Be3MnAu3Li (R3)

This crystal was modelled from Be3MnAu3Hg (R3; itself made from AuBe by substitution) by replacing Hg by Li.

Structure relaxed by PBEsol in the program VASP. Relaxed separately: the machine-learned potential PET-OMat-S.

Computing times, on virtual CPUs of a shared server
Method | k-points | One run
PBEsol (VASP) | 5×5×5 | 3 min on 8 CPUs
PET-OMat-S | n/a | 1 s on 1 CPU
One run is the wall time to compute the 16-atom cell from scratch, at fixed geometry with those k-points, plus any analysis of its bands, orbitals and charges, which differs between methods.

A machine-learned potential finds that this structure, once disturbed, distorts and gains at least 50 meV per atom. The density of states is a broadened average over interpolated bands, and can be 20% or more from the value at the Fermi level itself. The formation energy's elemental references include antiferromagnetic fcc Mn. Bulk Be3MnAu3Li was computed with one antiparallel order, which can lower its symmetry. At its relaxed geometry under PBEsol, the parallel order ends about 90 meV per magnetic atom higher, and no other order was tried.

The crystal is trigonal (R3). Its 16-atom cell in extended XYZ format, in Å:
16
Lattice="-3.4181 1.9734 5.0788 3.4181 1.9734 5.0788 0 3.9469 -5.0788" pbc="T T T"
Be 1.26 5.991 3.335
Be -2.4 4.016 3.335
Be 1.14 1.833 3.335
Be 1.26 2.044 0.796
Be 1.018 5.99 0.796
Be -2.278 3.807 0.796
Mn 0 3.947 -0.304
Mn 0 3.947 7.315
Au -0.802 6.398 4.64
Au -1.721 2.027 4.64
Au 2.523 3.416 4.64
Au -0.802 2.451 2.101
Au 1.697 4 2.101
Au -0.895 5.389 2.101
Li 0 3.947 -3.308
Li 0 3.947 4.311

Method | Formation energy (eV/atom) | Volume per atom (Å³) | Density of states within 0.4 eV of E_F (states/eV per atom)
PBEsol | −0.108 | 12.85 | 0.27
PET-OMat-S | −0.122 | 13.42 | n/a

It has no band gap in PBEsol.

At 0 K, PET-OMat-S finds it unstable against strain.